Relaxed structures: Mg4Zn3O7

Biaxial strain was applied to Mg4Zn3O7 in the (0001) plane. Positive strain is tensile. Indices refer to the conventional cell of the ordered crystal (R3m). On the cubic axes of the simpler crystal in which Mg and Zn aren't told apart, (0001) is of the type {111}. The atoms and the rest of the lattice relaxed, so that the only stress is the imposed one.

Mg4Zn3O7 (R3m), -0.5% biaxial strain in the (0001) plane, relaxed in PBEsol (VASP):
{"group": "R3m", "cell": {"a": 2.985, "c": 51.426}, "sites": [["Mg", "3a", 0, 0, 0.0703], ["Mg", "3a", 0, 0, 0.214], ["Mg", "3a", 0, 0, 0.3564], ["Mg", "3a", 0, 0, 0.6425], ["O", "3a", 0, 0, 0.1421], ["O", "3a", 0, 0, 0.2861], ["O", "3a", 0, 0, 0.4267], ["O", "3a", 0, 0, 0.5704], ["O", "3a", 0, 0, 0.7133], ["O", "3a", 0, 0, 0.8576], ["O", "3a", 0, 0, 0.9995], ["Zn", "3a", 0, 0, 0.4997], ["Zn", "3a", 0, 0, 0.7845], ["Zn", "3a", 0, 0, 0.9282]]}

Mg4Zn3O7 (R3m), +0.5% biaxial strain in the (0001) plane, relaxed in PBEsol (VASP):
{"group": "R3m", "cell": {"a": 3.015, "c": 51.125}, "sites": [["Mg", "3a", 0, 0, 0.0704], ["Mg", "3a", 0, 0, 0.2139], ["Mg", "3a", 0, 0, 0.3564], ["Mg", "3a", 0, 0, 0.6424], ["O", "3a", 0, 0, 0.1422], ["O", "3a", 0, 0, 0.286], ["O", "3a", 0, 0, 0.4268], ["O", "3a", 0, 0, 0.5704], ["O", "3a", 0, 0, 0.7134], ["O", "3a", 0, 0, 0.8575], ["O", "3a", 0, 0, 0.9994], ["Zn", "3a", 0, 0, 0.4997], ["Zn", "3a", 0, 0, 0.7846], ["Zn", "3a", 0, 0, 0.9282]]}

Mg4Zn3O7 (R3m), +1% biaxial strain in the (0001) plane, relaxed in PBEsol (VASP):
{"group": "R3m", "cell": {"a": 3.03, "c": 50.976}, "sites": [["Mg", "3a", 0, 0, 0.3576], ["Mg", "3a", 0, 0, 0.6436], ["Mg", "3a", 0, 0, 0.7861], ["Mg", "3a", 0, 0, 0.9295], ["O", "3a", 0, 0, 0.0006], ["O", "3a", 0, 0, 0.1426], ["O", "3a", 0, 0, 0.2866], ["O", "3a", 0, 0, 0.4296], ["O", "3a", 0, 0, 0.5731], ["O", "3a", 0, 0, 0.7141], ["O", "3a", 0, 0, 0.8578], ["Zn", "3a", 0, 0, 0.0719], ["Zn", "3a", 0, 0, 0.2153], ["Zn", "3a", 0, 0, 0.5003]]}

Mg4Zn3O7 (R3m), +1% biaxial strain in the (0001) plane, other dimensions held, relaxed in PBEsol (VASP):
{"group": "R3m", "cell": {"a": 3.03, "c": 51.275}, "sites": [["Mg", "3a", 0, 0, 0.3576], ["Mg", "3a", 0, 0, 0.6436], ["Mg", "3a", 0, 0, 0.7861], ["Mg", "3a", 0, 0, 0.9295], ["O", "3a", 0, 0, 0.0006], ["O", "3a", 0, 0, 0.1426], ["O", "3a", 0, 0, 0.2866], ["O", "3a", 0, 0, 0.4296], ["O", "3a", 0, 0, 0.5731], ["O", "3a", 0, 0, 0.7141], ["O", "3a", 0, 0, 0.8578], ["Zn", "3a", 0, 0, 0.0719], ["Zn", "3a", 0, 0, 0.2153], ["Zn", "3a", 0, 0, 0.5003]]}
